Relaxed structures: NaPt2

One point defect at a time was put into NaPt2: Na vacancy; Pt vacancy; O interstitial. The perfect cell has 24 atoms. Its lattice was held, and the atoms relaxed.

NaPt2 (Fd-3m), relaxed in r2SCAN (VASP):
{"group": "Fd-3m", "origin": 2, "cell": {"a": 7.509}, "sites": [["Na", "8a", 0.125, 0.125, 0.125], ["Pt", "16d", 0, 0, 0.5]]}

A neutral Na vacancy in NaPt2 (Fd-3m), 24-atom cell, relaxed in r2SCAN (VASP):
{"group": "P-43m", "cell": {"a": 7.509}, "sites": [["Na", "3d", 0, 0, 0.5], ["Na", "4e", 0.2556, 0.2556, 0.2556], ["Pt", "4e", 0.1248, 0.1248, 0.8752], ["Pt", "12i", 0.126, 0.3753, 0.6247]]}

A neutral Na vacancy in NaPt2 (Fd-3m), 24-atom cell, relaxed in PBE (VASP):
{"group": "P-43m", "cell": {"a": 7.576}, "sites": [["Na", "3d", 0, 0, 0.5], ["Na", "4e", 0.2575, 0.2575, 0.2575], ["Pt", "4e", 0.1248, 0.1248, 0.8752], ["Pt", "12i", 0.126, 0.3753, 0.6247]]}

A neutral Pt vacancy in NaPt2 (Fd-3m), 24-atom cell, relaxed in r2SCAN (VASP):
{"group": "R-3m", "cell": {"a": 10.62, "c": 13.006}, "sites": [["Na", "6c", 0, 0, 0.378], ["Na", "18h", 0.0068, 0.5034, 0.6252], ["Pt", "9e", 0, 0.5, 0], ["Pt", "18g", 0, 0.2501, 0.5], ["Pt", "18h", 0.0815, 0.1631, 0.1736]]}

A neutral Pt vacancy in NaPt2 (Fd-3m), 24-atom cell, relaxed in PBE (VASP):
{"group": "R-3m", "cell": {"a": 10.714, "c": 13.122}, "sites": [["Na", "6c", 0, 0, 0.3785], ["Na", "18h", 0.0068, 0.5034, 0.6255], ["Pt", "9e", 0, 0.5, 0], ["Pt", "18g", 0, 0.2502, 0.5], ["Pt", "18h", 0.0815, 0.163, 0.1741]]}

A neutral O interstitial in NaPt2 (Fd-3m), 24-atom cell, relaxed in r2SCAN (VASP):
25
Lattice="0 0 -7.5093 0 -7.5093 0 -7.5093 0 0" pbc="T T T"
Na -7.494 -3.788 -7.494
Pt -6.575 -6.555 -6.575
Pt -4.69 -4.706 -6.559
Pt -2.781 -2.839 -6.604
Pt -0.953 -0.868 -6.583
Na -1.867 -5.595 -5.658
Na -5.604 -1.881 -5.604
Pt -0.862 -2.844 -4.773
Pt -2.725 -0.924 -4.76
Pt -4.706 -6.58 -4.706
Pt -6.559 -4.706 -4.69
Na -0.028 -7.486 -3.765
Na -3.802 -3.987 -3.802
O -3.238 -2.027 -3.238
Pt -2.835 -6.516 -2.835
Pt -0.949 -4.677 -2.83
Pt -6.604 -2.839 -2.781
Pt -4.76 -0.924 -2.725
Na -5.658 -5.595 -1.867
Na -1.724 -1.906 -1.724
Pt -0.954 -6.537 -0.954
Pt -6.583 -0.868 -0.953
Pt -2.83 -4.677 -0.949
Pt -4.773 -2.844 -0.862
Na -3.765 -7.486 -0.028

A neutral O interstitial in NaPt2 (Fd-3m), 24-atom cell, relaxed in PBE (VASP):
25
Lattice="0 0 -7.5761 0 -7.5761 0 -7.5761 0 0" pbc="T T T"
Na -7.566 -3.815 -7.566
Pt -2.809 -2.864 -6.664
Pt -6.633 -6.615 -6.633
Pt -4.735 -4.747 -6.62
Pt -0.959 -0.877 -6.637
Na -1.884 -5.645 -5.704
Na -5.66 -1.894 -5.66
Pt -0.873 -2.872 -4.814
Pt -2.751 -0.935 -4.804
Pt -4.748 -6.635 -4.748
Pt -6.62 -4.747 -4.735
Na -0.021 -7.558 -3.796
Na -3.839 -4.016 -3.839
O -3.265 -2.032 -3.265
Pt -2.86 -6.572 -2.86
Pt -0.955 -4.721 -2.853
Pt -6.664 -2.864 -2.809
Pt -4.804 -0.935 -2.751
Na -5.704 -5.645 -1.884
Na -1.735 -1.925 -1.735
Pt -0.962 -6.6 -0.962
Pt -2.853 -4.721 -0.955
Pt -6.637 -0.877 -0.959
Pt -4.814 -2.872 -0.873
Na -3.796 -7.558 -0.021
